Relaxed structures: NiAsSe3

Shear strain was applied to NiAsSe3 between [100] and [010]. The strain is the decrease of the right angle between them, in hundredths of a radian. Indices refer to the conventional cell of the ordered crystal (C2/m). Only the atoms relaxed in the strained cells.

NiAsSe3 (C2/m), +1.5% shear strain between [100] and [010], relaxed in rev-vdW-DF2 (VASP):
{"group": "P-1", "cell": {"a": 6.125, "b": 6.391, "c": 6.476, "alpha": 118.64, "beta": 100.2, "gamma": 99.82}, "sites": [["As", "2i", 0.2226, 0.0702, 0.0715], ["Ni", "2i", 0, 0.3313, 0.6705], ["Se", "2i", 0.2409, 0.6698, 0.6676], ["Se", "2i", 0.2414, 0.48, 0.0802], ["Se", "2i", 0.2417, 0.0828, 0.4826]]}

NiAsSe3 (C2/m), +3% shear strain between [100] and [010], relaxed in rev-vdW-DF2 (VASP):
{"group": "P-1", "cell": {"a": 6.125, "b": 6.349, "c": 6.518, "alpha": 118.65, "beta": 100.38, "gamma": 99.63}, "sites": [["As", "2i", 0.2226, 0.0694, 0.0719], ["Ni", "2i", 0, 0.6679, 0.3285], ["Se", "2i", 0.2407, 0.6713, 0.6669], ["Se", "2i", 0.2414, 0.4789, 0.0791], ["Se", "2i", 0.242, 0.0842, 0.4841]]}

NiAsSe3 (C2/m), +4.5% shear strain between [100] and [010], relaxed in rev-vdW-DF2 (VASP):
{"group": "P-1", "cell": {"a": 6.125, "b": 6.307, "c": 6.561, "alpha": 118.66, "beta": 100.57, "gamma": 99.43}, "sites": [["As", "2i", 0.2226, 0.0685, 0.0727], ["Ni", "2i", 0.0001, 0.6672, 0.3275], ["Se", "2i", 0.2398, 0.6733, 0.6667], ["Se", "2i", 0.2415, 0.4779, 0.078], ["Se", "2i", 0.2426, 0.0858, 0.486]]}
